Relaxed structures: HCl

The crystal structure of HCl at 1.5 GPa was changed from Pnma to Imm2, rocksalt or CsCl type. The composition was held, and the atoms and the lattice relaxed at 1.5 GPa within each structure's symmetry.

HCl (Pnma), at 1.5 GPa, relaxed in r2SCAN+rVV10 (VASP):
{"group": "Pnma", "cell": {"a": 4.915, "b": 5.404, "c": 4.734}, "sites": [["Cl", "4c", 0.2469, 0.75, 0.9962], ["H", "4c", 0.0571, 0.75, 0.1901]]}

HCl (I4mm), at 1.5 GPa, relaxed in r2SCAN+rVV10 (VASP):
{"group": "I4mm", "cell": {"a": 3.635, "c": 4.96}, "sites": [["Cl", "2a", 0, 0, 0.9636], ["H", "2a", 0, 0, 0.7044]]}

HCl (I4mm), at 1.5 GPa, relaxed in rev-vdW-DF2 (VASP):
{"group": "I4mm", "cell": {"a": 3.643, "c": 5.011}, "sites": [["Cl", "2a", 0, 0, 0.9634], ["H", "2a", 0, 0, 0.7046]]}

HCl (I4mm), at 1.5 GPa, relaxed in LDA (GPAW):
{"group": "I4mm", "cell": {"a": 3.455, "c": 4.838}, "sites": [["Cl", "2a", 0, 0, 0.9695], ["H", "2a", 0, 0, 0.6985]]}

HCl (Fm-3m), at 1.5 GPa, relaxed in r2SCAN+rVV10 (VASP):
{"group": "Fm-3m", "cell": {"a": 4.466}, "sites": [["Cl", "4b", 0, 0, 0.5], ["H", "4a", 0, 0, 0]]}

HCl (Fm-3m), at 1.5 GPa, relaxed in rev-vdW-DF2 (VASP):
{"group": "Fm-3m", "cell": {"a": 4.473}, "sites": [["Cl", "4b", 0, 0, 0.5], ["H", "4a", 0, 0, 0]]}

HCl (Fm-3m), at 1.5 GPa, relaxed in LDA (GPAW):
{"group": "Fm-3m", "cell": {"a": 4.369}, "sites": [["Cl", "4b", 0, 0, 0.5], ["H", "4a", 0, 0, 0]]}

HCl (Pm-3m), at 1.5 GPa, relaxed in r2SCAN+rVV10 (VASP):
{"group": "Pm-3m", "cell": {"a": 2.902}, "sites": [["Cl", "1b", 0.5, 0.5, 0.5], ["H", "1a", 0, 0, 0]]}

HCl (Pm-3m), at 1.5 GPa, relaxed in rev-vdW-DF2 (VASP):
{"group": "Pm-3m", "cell": {"a": 2.888}, "sites": [["Cl", "1b", 0.5, 0.5, 0.5], ["H", "1a", 0, 0, 0]]}

HCl (Pm-3m), at 1.5 GPa, relaxed in LDA (GPAW):
{"group": "Pm-3m", "cell": {"a": 2.804}, "sites": [["Cl", "1b", 0.5, 0.5, 0.5], ["H", "1a", 0, 0, 0]]}
